EuSrNF (R3m)

This crystal was modelled from BaSrNF (R3m; itself made from Ba2NF by substitution) by replacing Ba by Eu.

Method
Structure relaxed by PBEsol in the program VASP. Relaxed separately: the machine-learned potential SevenNet-0.

Computing times, on virtual CPUs of a shared server
Method | k-points | One run
PBEsol (VASP) | 11×11×11 | 3.8 min on 4 CPUs
SevenNet-0 | n/a | under 1 s on 1 CPU
One run is the wall time to compute the 4-atom cell from scratch, at fixed geometry with those k-points, plus any analysis of its bands, orbitals and charges, which differs between methods.

The density of states is a broadened average over interpolated bands, and can be 20% or more from the value at the Fermi level itself. The orbitals' densities at the program's own Fermi level add up to more than the PBEsol density of states. Two such values in three are over 10% too low, and some by half. PBEsol: Without U the 4f levels lie too near the Fermi level. The Fermi velocity is from interpolated bands, which at times puts it 10 to 20% too low. Bulk EuSrNF was computed with parallel spins. At its relaxed geometry under PBEsol, one antiparallel start ends about 45 meV per magnetic atom higher, and no other order was tried.

Structure
The crystal is trigonal (R3m). Its primitive cell in POSCAR format:
EuSrNF
1.0
1.8228 3.1572 0
-1.8228 3.1572 0
0 -2.1048 6.0828
N F Sr Eu
1 1 1 1
Direct
0.4958 0.4958 0.4875
0.998 0.998 0.994
0.2448 0.2448 0.7344
0.7614 0.7614 0.2841

Properties
Property | Method and value
Formation energy (eV/atom) | PBEsol gives −2.020, SevenNet-0 gives −1.952
Spin moment per atom (μB) | PBEsol gives 1.74
Volume per atom (Å³) | PBEsol gives 17.50, SevenNet-0 gives 18.47
Bulk modulus (GPa) | SevenNet-0 gives 60
Density of states at E_F (states/eV per atom) | PBEsol gives 0.64
Mean Fermi velocity (10⁵ m/s) | PBEsol gives 1.1

It has no band gap in PBEsol, and the states at the Fermi level are mainly Eu f.

Stability
At 0 K, SevenNet-0 finds no imaginary vibration in a supercell of 32 atoms.